Computed properties of In3GaSe3S (P3m1)

The starting structure is that of InSe (P-6m2), with 1/4 of the In replaced by Ga and 1/4 of the Se replaced by S in one ordered arrangement.

How was it computed?
The geometry is from PBE+D3(BJ) (VASP, 450 eV cutoff) under symmetry constraints. Single-point runs followed with the hybrid PBE0@PBE (GPAW). Values from the machine-learned potential SevenNet-l3i5+D3(BJ) follow a separate relaxation.

Computing times, on virtual CPUs of a shared server
Method | k-points | One run
PBE+D3(BJ) (VASP) | 7×7×2 | not given
r2SCAN (VASP) | 7×7×2 | not given
PBE0@PBE (GPAW) | 4×4×1 | 60 s on 2 CPUs
SevenNet-l3i5+D3(BJ) | n/a | under 1 s on 1 CPU
One run is the wall time to compute the 8-atom cell from scratch, at fixed geometry with those k-points, plus any analysis of its bands, orbitals and charges, which differs between methods.

The formation energy's elemental references include the S8 molecule.

Where are the atoms?
The crystal is trigonal (P3m1). Its primitive cell in POSCAR format:
In3GaSe3S
1.0
-1.9635 3.4009 0
-1.9635 -3.4009 0
0 0 16.3027
S Ga Se In
1 1 3 3
Direct
0.3333 0.6667 0.3483
0 0 0.5806
0.6667 0.3333 0.1687
0.6667 0.3333 0.8326
0.3333 0.6667 0.6489
0 0 0.4192
0.3333 0.6667 0.0863
0.3333 0.6667 0.9155

What is known of its stability?
At 0 K, SevenNet-l3i5+D3(BJ) finds no imaginary vibration in a supercell of 32 atoms.

What does the calculation predict?
Method | Band gap (eV) | Formation energy (eV/atom) | Volume per atom (Å³) | Bulk modulus (GPa)
PBE+D3(BJ) | 0.40 | −0.509 | 27.22 | n/a
PBE0@PBE | 1.72 | n/a | n/a | n/a
SevenNet-l3i5+D3(BJ) | n/a | −0.519 | 27.69 | 29

In PBE+D3(BJ) the gap is direct; the valence edge is mainly Se p and S p.